Crystal record: SnCd3STe3 (P3m1)

This crystal was built from MgCd3STe3 (P3m1; itself made from CdTe by substitution) by replacing Mg by Sn.

Method
Structure relaxed by HSE06 in the program VASP. Relaxed separately: r2SCAN (VASP) and the machine-learned potential PET-OMat-S.

Computing times, on virtual CPUs of a shared AMD EPYC server
Method | k-points | One run
HSE06 (VASP) | 4×4×1 | 7.3 min on 2 CPUs
r2SCAN (VASP) | 7×7×2 | 3.8 min on 2 CPUs
LAK (VASP) | 7×7×2 | 14 min on 2 CPUs
PBE0 (VASP) | 4×4×1 | 2.1 min on 6 CPUs
PET-OMat-S | n/a | under 1 s on 1 CPU
One run is the wall time to compute the 8-atom cell from scratch, at fixed geometry with those k-points, plus any analysis of its bands, orbitals and charges, which differs between methods. Semilocal runs correct the energies, forces and stresses of HSE06 (VASP) for a coarse k-mesh, and a single run's time leaves them out.

A machine-learned potential finds that this structure, once disturbed, distorts and gains at least 6 meV per atom. Spin-orbit coupling is left out of the properties listed below, though the crystal holds Te. The formation energy's elemental references include the S8 molecule. The HSE06 k-mesh is coarse, which can put its gap about 0.05 eV off.

Structure
{"space_group": "P3m1 (No. 156)", "abc_angstrom": [4.721, 4.721, 14.109], "angles": [90, 90, 120], "sites": [["Sn", "1b", 0.3333, 0.6667, 0.2135], ["S", "1a", 0, 0, 0.2025], ["Cd", "1a", 0, 0, 0.0211], ["Cd", "1a", 0, 0, 0.4874], ["Cd", "1b", 0.3333, 0.6667, 0.7528], ["Te", "1b", 0.3333, 0.6667, 0.4264], ["Te", "1a", 0, 0, 0.6903], ["Te", "1b", 0.3333, 0.6667, 0.956]]}

Stability
At 0 K, PET-OMat-S finds it unstable, with imaginary vibration in a supercell of 32 atoms (down to 32i cm⁻¹).

Properties
Property | HSE06 | r2SCAN | PET-OMat-S
Band gap (eV) | 0.42 | 0.13 | n/a
Formation energy (eV/atom) | −0.476 | −0.472 | −0.407
Volume per atom (Å³) | 34.05 | 33.98 | 35.19
Bulk modulus (GPa) | n/a | n/a | 30

In HSE06 the conduction edge is mainly Cd s and Te s. PBE0 typically makes a semiconductor's gap 0.5 eV too wide. The hybrid PBE0 in the program VASP disagrees on the band gap, giving 1.04 eV.